BiAs2PS6 (Pm)

BiAs2PS6 was derived from BiAs3S6 (P21/m) by replacing 33.3% of the As by P in an ordered pattern.

Method
Structure relaxed by r2SCAN+D3(BJ) in our DFT code. Also run on that structure: the hybrid HSE06+D3(BJ) (VASP).

Computing times, on virtual CPUs of a shared AMD EPYC server
Method | k-points | One run
r2SCAN+D3(BJ) (our DFT code) | 2×6×2 | 2.6 min on 1 CPU
MS1 (VASP) | 2×6×2 | not given
GLLB-SC (GPAW) | 2×6×2 | not given
HSE06+D3(BJ) (VASP) | 1×3×1 | not given
One run is the wall time to compute the 20-atom cell from scratch, at fixed geometry with those k-points, plus any analysis of its bands, orbitals and charges, which differs between methods.

A machine-learned potential finds that this structure, once disturbed, distorts and gains at least 12 meV per atom. Spin-orbit coupling is left out of the properties listed below, though the crystal holds Bi. The formation energy's elemental references include orthorhombic P and the S8 molecule.

Properties
Property | r2SCAN+D3(BJ) | HSE06+D3(BJ)
Band gap (eV) | 0.85 | 1.31
Formation energy (eV/atom) | −0.220 | n/a
Volume per atom (Å³) | 22.49 | n/a
Harmonic-mean electron mass (m_e) | 0.332 | n/a

In r2SCAN+D3(BJ) the gap is nearly direct; the valence edge is mainly S p. rVV10 in our DFT code disagrees on the harmonic-mean electron mass, giving 0.521 m_e.

Stability
At 0 K, r2SCAN+D3(BJ) finds it unstable, with imaginary vibration at the zone centre (down to 118i cm⁻¹).

Structure
The crystal is monoclinic (Pm). Its primitive cell in fractional coordinates:
a, b, c = 11.264, 3.632, 11.425 Å; α, β, γ = 90°, 105.78°, 90°
S 0.1429 0.75 0.4734
S 0.86 0.25 0.5397
S 0.2545 0.75 0.7969
S 0.7387 0.25 0.1968
S 0.5905 0.75 0.4134
S 0.4099 0.25 0.5838
S 0.6114 0.75 0.9501
S 0.3905 0.25 0.0557
S 0.7603 0.75 0.7414
S 0.2404 0.25 0.2597
S 0.9734 0.75 0.1264
S 0.0281 0.25 0.8734
As 0.3489 0.75 0.4422
As 0.6442 0.25 0.5535
As 0.3989 0.25 0.8632
As 0.0747 0.25 0.3277
P 0.6085 0.75 0.1317
P 0.9134 0.75 0.6747
Bi 0.179 0.75 0.0097
Bi 0.8319 0.25 0.9866